Relaxed structures: Zr2MnIr2CuAl2

The Cu and Ir atoms of Zr2MnIr2CuAl2 were arranged in different patterns on the sites that they share. All patterns used one cell of 16 atoms with 6 of these sites, and the atoms and the lattice relaxed.

Zr2MnIr2CuAl2 (P-4m2), P-4m2 order with 100% unlike pairs, relaxed in r2SCAN (VASP):
{"group": "P-4m2", "cell": {"a": 4.401, "c": 6.286}, "sites": [["Al", "2g", 0, 0.5, 0.2417], ["Cu", "1c", 0.5, 0.5, 0.5], ["Ir", "1b", 0.5, 0.5, 0], ["Ir", "1d", 0, 0, 0.5], ["Mn", "1a", 0, 0, 0], ["Zr", "2g", 0, 0.5, 0.7531]]}

Zr2MnIr2CuAl2 (P-4m2), P-4m2 order with 100% unlike pairs, relaxed in PBEsol (VASP):
{"group": "P-4m2", "cell": {"a": 4.376, "c": 6.254}, "sites": [["Al", "2g", 0, 0.5, 0.2442], ["Cu", "1c", 0.5, 0.5, 0.5], ["Ir", "1b", 0.5, 0.5, 0], ["Ir", "1d", 0, 0, 0.5], ["Mn", "1a", 0, 0, 0], ["Zr", "2g", 0, 0.5, 0.7535]]}

Zr2MnIr2CuAl2 (P-4m2), P-4m2 order with 67% unlike pairs, relaxed in r2SCAN (VASP):
{"group": "P-4m2", "cell": {"a": 4.469, "c": 6.111}, "sites": [["Al", "2g", 0, 0.5, 0.2426], ["Cu", "1d", 0, 0, 0.5], ["Ir", "1b", 0.5, 0.5, 0], ["Ir", "1c", 0.5, 0.5, 0.5], ["Mn", "1a", 0, 0, 0], ["Zr", "2g", 0, 0.5, 0.7504]]}

Zr2MnIr2CuAl2 (P-4m2), P-4m2 order with 67% unlike pairs, relaxed in PBEsol (VASP):
{"group": "P-4m2", "cell": {"a": 4.44, "c": 6.09}, "sites": [["Al", "2g", 0, 0.5, 0.2446], ["Cu", "1d", 0, 0, 0.5], ["Ir", "1b", 0.5, 0.5, 0], ["Ir", "1c", 0.5, 0.5, 0.5], ["Mn", "1a", 0, 0, 0], ["Zr", "2g", 0, 0.5, 0.7517]]}

Zr2MnIr2CuAl2 (Fmm2), relaxed in PBEsol (VASP):
{"group": "Fmm2", "cell": {"a": 8.684, "b": 8.745, "c": 12.564}, "sites": [["Al", "8c", 0, 0.2474, 0.378], ["Al", "8d", 0.2497, 0, 0.1219], ["Cu", "4a", 0, 0, 0.0061], ["Cu", "4a", 0, 0, 0.7424], ["Ir", "4a", 0, 0, 0.2526], ["Ir", "4a", 0, 0, 0.4989], ["Ir", "8b", 0.25, 0.25, 0.2502], ["Mn", "8b", 0.25, 0.25, 0.4998], ["Zr", "8c", 0, 0.2494, 0.1202], ["Zr", "8d", 0.2418, 0, 0.88]]}

Zr2MnIr2CuAl2 (P-4m2), P-4m2 order with 33% unlike pairs, relaxed in r2SCAN (VASP):
{"group": "P-4m2", "cell": {"a": 4.326, "c": 6.461}, "sites": [["Al", "2g", 0, 0.5, 0.2455], ["Cu", "1b", 0.5, 0.5, 0], ["Ir", "1c", 0.5, 0.5, 0.5], ["Ir", "1d", 0, 0, 0.5], ["Mn", "1a", 0, 0, 0], ["Zr", "2g", 0, 0.5, 0.7639]]}

Zr2MnIr2CuAl2 (P-4m2), P-4m2 order with 33% unlike pairs, relaxed in PBEsol (VASP):
{"group": "P-4m2", "cell": {"a": 4.313, "c": 6.385}, "sites": [["Al", "2g", 0, 0.5, 0.2448], ["Cu", "1b", 0.5, 0.5, 0], ["Ir", "1c", 0.5, 0.5, 0.5], ["Ir", "1d", 0, 0, 0.5], ["Mn", "1a", 0, 0, 0], ["Zr", "2g", 0, 0.5, 0.7653]]}
